Relaxed structures: B

A uniaxial stress strained pure B along [11-20]. Positive strain is tensile. The atoms and the rest of the lattice relaxed, so that the only stress is the imposed one.

B (R-3m), relaxed in HSE06 (VASP):
{"group": "R-3m", "cell": {"a": 4.877, "c": 12.497}, "sites": [["B", "18h", 0.0601, 0.5301, 0.8091], ["B", "18h", 0.0958, 0.5479, 0.0582]]}

B (R-3m), -1.6% uniaxial strain along [11-20], relaxed in HSE06 (VASP):
{"group": "C2/m", "cell": {"a": 8.475, "b": 4.799, "c": 5.031, "beta": 124.04}, "sites": [["B", "4i", 0.0101, 0.5, 0.1743], ["B", "4i", 0.2198, 0.5, 0.5718], ["B", "8j", 0.0737, 0.2025, 0.4269], ["B", "8j", 0.1673, 0.3204, 0.8248]]}

B (R-3m), -1.6% uniaxial strain along [11-20], relaxed in PBEsol (GPAW):
{"group": "C2/m", "cell": {"a": 8.469, "b": 4.795, "c": 5.029, "beta": 124.02}, "sites": [["B", "4i", 0.0105, 0.5, 0.1747], ["B", "4i", 0.2206, 0.5, 0.5721], ["B", "8j", 0.0739, 0.2015, 0.4265], ["B", "8j", 0.1673, 0.32, 0.8243]]}

B (R-3m), -1.6% uniaxial strain along [11-20], relaxed in r2SCAN (VASP):
{"group": "C2/m", "cell": {"a": 8.517, "b": 4.822, "c": 5.044, "beta": 124.12}, "sites": [["B", "4i", 0.0097, 0.5, 0.1738], ["B", "4i", 0.2192, 0.5, 0.5718], ["B", "8j", 0.0735, 0.2028, 0.4267], ["B", "8j", 0.1673, 0.3208, 0.8253]]}

B (R-3m), -0.8% uniaxial strain along [11-20], relaxed in HSE06 (VASP):
{"group": "C2/m", "cell": {"a": 8.462, "b": 4.838, "c": 5.03, "beta": 124.05}, "sites": [["B", "4i", 0.0102, 0.5, 0.1745], ["B", "4i", 0.2204, 0.5, 0.5722], ["B", "8j", 0.0739, 0.2036, 0.4271], ["B", "8j", 0.1676, 0.3211, 0.825]]}

B (R-3m), -0.8% uniaxial strain along [11-20], relaxed in PBEsol (GPAW):
{"group": "C2/m", "cell": {"a": 8.455, "b": 4.834, "c": 5.027, "beta": 124.03}, "sites": [["B", "4i", 0.0106, 0.5, 0.1749], ["B", "4i", 0.2212, 0.5, 0.5726], ["B", "8j", 0.0741, 0.2026, 0.4267], ["B", "8j", 0.1675, 0.3208, 0.8246]]}

B (R-3m), -0.8% uniaxial strain along [11-20], relaxed in r2SCAN (VASP):
{"group": "C2/m", "cell": {"a": 8.503, "b": 4.861, "c": 5.042, "beta": 124.13}, "sites": [["B", "4i", 0.0098, 0.5, 0.1739], ["B", "4i", 0.2198, 0.5, 0.5723], ["B", "8j", 0.0737, 0.2041, 0.4269], ["B", "8j", 0.1676, 0.3215, 0.8256]]}

B (R-3m), +0.8% uniaxial strain along [11-20], relaxed in HSE06 (VASP):
{"group": "C2/m", "cell": {"a": 8.432, "b": 4.916, "c": 5.026, "beta": 124.06}, "sites": [["B", "4i", 0.0104, 0.5, 0.1748], ["B", "4i", 0.2216, 0.5, 0.5732], ["B", "8j", 0.0744, 0.2063, 0.4275], ["B", "8j", 0.1681, 0.3226, 0.8257]]}

B (R-3m), +0.8% uniaxial strain along [11-20], relaxed in PBEsol (GPAW):
{"group": "C2/m", "cell": {"a": 8.423, "b": 4.912, "c": 5.024, "beta": 124.05}, "sites": [["B", "4i", 0.0108, 0.5, 0.1753], ["B", "4i", 0.2225, 0.5, 0.5736], ["B", "8j", 0.0746, 0.2053, 0.4272], ["B", "8j", 0.1681, 0.3223, 0.8252]]}

B (R-3m), +0.8% uniaxial strain along [11-20], relaxed in r2SCAN (VASP):
{"group": "C2/m", "cell": {"a": 8.47, "b": 4.939, "c": 5.039, "beta": 124.15}, "sites": [["B", "4i", 0.01, 0.5, 0.1743], ["B", "4i", 0.2214, 0.5, 0.5734], ["B", "8j", 0.0741, 0.2071, 0.4275], ["B", "8j", 0.1682, 0.323, 0.8262]]}

B (R-3m), +1.6% uniaxial strain along [11-20], relaxed in HSE06 (VASP):
{"group": "C2/m", "cell": {"a": 8.414, "b": 4.955, "c": 5.025, "beta": 124.07}, "sites": [["B", "4i", 0.0105, 0.5, 0.175], ["B", "4i", 0.2224, 0.5, 0.5738], ["B", "8j", 0.0746, 0.2078, 0.4278], ["B", "8j", 0.1684, 0.3234, 0.826]]}

B (R-3m), +1.6% uniaxial strain along [11-20], relaxed in PBEsol (GPAW):
{"group": "C2/m", "cell": {"a": 8.404, "b": 4.951, "c": 5.022, "beta": 124.05}, "sites": [["B", "4i", 0.011, 0.5, 0.1755], ["B", "4i", 0.2233, 0.5, 0.5742], ["B", "8j", 0.0749, 0.2068, 0.4274], ["B", "8j", 0.1684, 0.3231, 0.8256]]}

B (R-3m), +1.6% uniaxial strain along [11-20], relaxed in r2SCAN (VASP):
{"group": "C2/m", "cell": {"a": 8.45, "b": 4.978, "c": 5.038, "beta": 124.15}, "sites": [["B", "4i", 0.0101, 0.5, 0.1745], ["B", "4i", 0.2223, 0.5, 0.574], ["B", "8j", 0.0744, 0.2088, 0.4277], ["B", "8j", 0.1685, 0.3237, 0.8266]]}

B (R-3m), +1.6% uniaxial strain along [11-20], other dimensions held, relaxed in HSE06 (VASP):
{"group": "C2/m", "cell": {"a": 8.447, "b": 4.955, "c": 5.028, "beta": 124.06}, "sites": [["B", "4i", 0.0103, 0.5, 0.1748], ["B", "4i", 0.2217, 0.5, 0.5732], ["B", "8j", 0.0744, 0.2076, 0.4276], ["B", "8j", 0.1682, 0.3233, 0.826]]}

B (R-3m), +1.6% uniaxial strain along [11-20], other dimensions held, relaxed in PBEsol (GPAW):
{"group": "C2/m", "cell": {"a": 8.44, "b": 4.951, "c": 5.025, "beta": 124.04}, "sites": [["B", "4i", 0.0107, 0.5, 0.1753], ["B", "4i", 0.2225, 0.5, 0.5736], ["B", "8j", 0.0746, 0.2066, 0.4272], ["B", "8j", 0.1682, 0.323, 0.8256]]}

B (R-3m), +1.6% uniaxial strain along [11-20], other dimensions held, relaxed in r2SCAN (VASP):
{"group": "C2/m", "cell": {"a": 8.487, "b": 4.978, "c": 5.041, "beta": 124.14}, "sites": [["B", "4i", 0.0099, 0.5, 0.1743], ["B", "4i", 0.2215, 0.5, 0.5734], ["B", "8j", 0.0741, 0.2086, 0.4275], ["B", "8j", 0.1683, 0.3236, 0.8266]]}
